La3CoSb (Pm-3m)

La3CoSb was derived from La3FeSn (P4mm) by replacing Sn by Sb, then replacing Fe by Co.

How was it computed?
Structure relaxed by r2SCAN in our DFT code. Relaxed separately: the hybrid HSE06 (our DFT code), PBEsol (our DFT code) and the machine-learned potential MACE-MPA-0.

Computing times, on virtual CPUs of a shared AMD EPYC server
Method | k-points | One run
r2SCAN (our DFT code) | 7×7×7 | 29 s on 1 CPU
r2SCAN (VASP) | 7×7×7 | not given
PBEsol (our DFT code) | 7×7×7 | 16 s on 1 CPU
SCAN (VASP) | 7×7×7 | not given
r2SCAN-L (VASP) | 7×7×7 | not given
HSE06 (our DFT code) | 6×6×6 | 45 s on 4 CPUs
HISS (our DFT code) | 6×6×6 | 45 s on 4 CPUs
MACE-MPA-0 | n/a | under 1 s on 1 CPU
PBEsol+DMFT (w2dynamics) | 6×6×6 | not given
One run is the wall time to compute the 5-atom cell from scratch, at fixed geometry with those k-points, plus any analysis of its bands, orbitals and charges, which differs between methods. DMFT's k-points and times are for primitive cells, which can have fewer atoms, and one run covers its bands and all the iterations of its loop.

The properties listed below are for a state with no moment on Co. HSE06 tends to make a metal's bands too wide and its moments too large, so a GGA is often nearer to measurement. The density of states is a broadened average over interpolated bands, and can be 20% or more from the value at the Fermi level itself.

Where are the atoms?
The crystal is cubic (Pm-3m). Its primitive cell in extended XYZ format, in Å:
5
Lattice="5.2736 0 0 0 5.2736 0 0 0 5.2736" pbc="T T T"
Co 0 0 2.554
Sb 2.637 2.637 5.191
La 0 0 5.191
La 2.637 0 2.554
La 0 2.637 2.554

What does the calculation predict?
Formation energy (eV/atom): r2SCAN gives −0.589, HSE06 gives −0.482, PBEsol gives −0.535, MACE-MPA-0 gives −0.567
Volume per atom (Å³): r2SCAN gives 29.33, HSE06 gives 29.17, PBEsol gives 28.08, MACE-MPA-0 gives 28.88
Bulk modulus (GPa): HSE06 gives 52, PBEsol gives 56, MACE-MPA-0 gives 46
Density of states at E_F (states/eV per atom): r2SCAN gives 0.85, HSE06 gives 0.63, PBEsol gives 0.82
Shear modulus (GPa): PBEsol gives 23, MACE-MPA-0 gives 16
Debye temperature from elasticity (K): PBEsol gives 197, MACE-MPA-0 gives 165

It has no band gap in r2SCAN. It has none in HSE06 or HISS either. Dynamical mean-field theory (PBEsol+DMFT in w2dynamics; U = 7.3 eV and J = 0.88 eV on Co d; a static U of 2 eV on Sb p; no 4f states) describes the paramagnet at 600 K. Such results depend on U and J, and some true Mott insulators stay metals. The paramagnet is a Fermi liquid. It has a mass enhancement of 1.0 and no large unscreened d moment.

What is known of its stability?
At 0 K, r2SCAN finds no imaginary vibration at the zone centre, though MACE-MPA-0 finds it unstable, with imaginary vibration in a supercell of 40 atoms (down to 28i cm⁻¹).